Relaxed structures: YZrS2

In YZrS2 at 6 GPa, every S atom was replaced by Se or Te. Each began in the structure of YZrS2, and the atoms and the lattice relaxed at 6 GPa within its symmetry.

YZrSe2 (R-3m), at 6 GPa, relaxed in PBE (VASP):
{"group": "R-3m", "cell": {"a": 3.911, "c": 19.01}, "sites": [["Se", "6c", 0, 0, 0.2467], ["Y", "3a", 0, 0, 0], ["Zr", "3b", 0, 0, 0.5]]}

YZrTe2 (R-3m), at 6 GPa, relaxed in PBE (VASP):
{"group": "R-3m", "cell": {"a": 4.195, "c": 19.989}, "sites": [["Te", "6c", 0, 0, 0.2463], ["Y", "3a", 0, 0, 0], ["Zr", "3b", 0, 0, 0.5]]}
